Computed properties of TiV2Sb (Ama2)

This crystal was derived from TiNb2Sb (Ama2) by replacing Nb by V.

How was it computed?
Our DFT code relaxed the cell in r2SCAN, with our DFT code's soft PAW datasets, plane waves to 500 eV, Gaussian smearing of 0.1 eV. That geometry also served for the hybrid HSE06 (our DFT code). A copy was also relaxed with PBEsol (our DFT code) and the machine-learned potential PET-OMat-S.

Computing times, on virtual CPUs of a shared AMD EPYC server
Method | k-points | One run
r2SCAN (our DFT code) | 8×8×8 | 2 min on 1 CPU
PBEsol (our DFT code) | 8×8×8 | 74 s on 1 CPU
revTPSS (VASP) | 8×8×8 | not given
HSE06 (our DFT code) | 7×7×7 | 92 s on 6 CPUs
PET-OMat-S | n/a | under 1 s on 1 CPU
One run is the wall time to compute the 8-atom cell from scratch, at fixed geometry with those k-points, plus any analysis of its bands, orbitals and charges, which differs between methods.

HSE06 tends to make a metal's bands too wide and its moments too large, so a GGA is often nearer to measurement. The density of states is a broadened average over interpolated bands, and can be 20% or more from the value at the Fermi level itself.

Where are the atoms?
The crystal is orthorhombic (Ama2). Its primitive cell in POSCAR format:
TiV2Sb
1.0
5.0222 0 0
0 3.5244 3.5405
0 -3.5244 3.5405
Ti V Sb
2 4 2
Direct
0.25 0.8697 0.1242
0.75 0.1242 0.8697
0 0.6203 0.6203
0.5 0.6203 0.6203
0.25 0.3737 0.121
0.75 0.121 0.3737
0.25 0.1235 0.6198
0.75 0.6198 0.1235

What is known of its stability?
At 0 K, PBEsol finds it unstable against strain.

What does the calculation predict?
Property | Method and value
Formation energy (eV/atom) | r2SCAN gives −0.296, PBEsol gives −0.290, PET-OMat-S gives −0.247
Volume per atom (Å³) | r2SCAN gives 15.67, PBEsol gives 15.29, PET-OMat-S gives 15.88
Bulk modulus (GPa) | PET-OMat-S gives 138
Density of states at E_F (states/eV per atom) | r2SCAN gives 1.24, HSE06 gives 0.79, PBEsol gives 1.35
Highest phonon at Γ (cm⁻¹) | PBEsol gives 272, PET-OMat-S gives 287

It has no band gap in r2SCAN, and the states at the Fermi level are mainly V d and Ti d. It has none in HSE06 either.